Relaxed structures: CuGaO2

In CuGaO2 at 4 GPa, every Ga atom was replaced by Al, Sc or In. Each began in the structure of CuGaO2, and the atoms and the lattice relaxed at 4 GPa within its symmetry.

CuAlO2 (P3m1), at 4 GPa, relaxed in PBE (Quantum ESPRESSO):
{"group": "P3m1", "cell": {"a": 3.04, "c": 5.503}, "sites": [["Al", "1c", "2/3", "1/3", 0.0135], ["Cu", "1a", 0, 0, 0.518], ["O", "1a", 0, 0, 0.9066], ["O", "1c", "2/3", "1/3", 0.3225]]}

CuScO2 (P3m1), at 4 GPa, relaxed in PBE (Quantum ESPRESSO):
{"group": "P3m1", "cell": {"a": 3.629, "c": 4.26}, "sites": [["Cu", "1a", 0, 0, 0.4401], ["O", "1a", 0, 0, 0.9401], ["O", "1c", "2/3", "1/3", 0.4402], ["Sc", "1c", "2/3", "1/3", 0.9402]]}

CuInO2 (P3m1), at 4 GPa, relaxed in PBE (Quantum ESPRESSO):
{"group": "P3m1", "cell": {"a": 3.443, "c": 5.336}, "sites": [["Cu", "1a", 0, 0, 0.4632], ["In", "1c", "2/3", "1/3", 0.014], ["O", "1a", 0, 0, 0.8732], ["O", "1c", "2/3", "1/3", 0.4102]]}
